PtNi2Te3Se3 (R3)

This crystal was built from PtPd2Te3Se3 (R3; itself made from PdTe2 by substitution) by replacing Pd by Ni.

Structure relaxed by r2SCAN+rVV10 in the program VASP.

Computing times, on virtual CPUs of a shared AMD EPYC server
Method | k-points | One run
r2SCAN+rVV10 (VASP) | 6×6×6 | not given
TM (VASP) | 6×6×6 | not given
PBEsol+DMFT (w2dynamics) | 6×6×6 | 17 min on 8 CPUs
One run is the wall time to compute the 9-atom cell from scratch, at fixed geometry with those k-points, plus any analysis of its bands, orbitals and charges, which differs between methods. DMFT's k-points and times are for primitive cells, which can have fewer atoms, and one run covers its bands and all the iterations of its loop.

The properties listed below are for a state with no moment on Ni. The density of states is a broadened average over interpolated bands, and can be 20% or more from the value at the Fermi level itself.

Formation energy (eV/atom): r2SCAN+rVV10 gives −0.329
Volume per atom (Å³): r2SCAN+rVV10 gives 21.06
Density of states at E_F (states/eV per atom): r2SCAN+rVV10 gives 0.42

It has no band gap in r2SCAN+rVV10, and the states at the Fermi level are mainly Ni d and Te p. Dynamical mean-field theory (PBEsol+DMFT in w2dynamics; U = 8.5 eV and J = 0.93 eV on Ni d; a static U of 3 eV on Se p and 2 eV on Te p) describes the paramagnet at 600 K. Such results depend on U and J, and some true Mott insulators stay metals. The paramagnet is a Fermi liquid. It has a mass enhancement of 1.1 and no large unscreened d moment.

The crystal is trigonal (R3). Its primitive cell in fractional coordinates:
a, b, c = 6.359, 6.359, 6.359 Å; α, β, γ = 61.9°, 61.9°, 61.9°
Se 0.4124 0.0685 0.7639
Se 0.7639 0.4124 0.0685
Se 0.0685 0.7639 0.4124
Ni 0.0034 0.0034 0.0034
Ni 0.672 0.672 0.672
Te 0.593 0.9009 0.2498
Te 0.9009 0.2498 0.593
Te 0.2498 0.593 0.9009
Pt 0.3361 0.3361 0.3361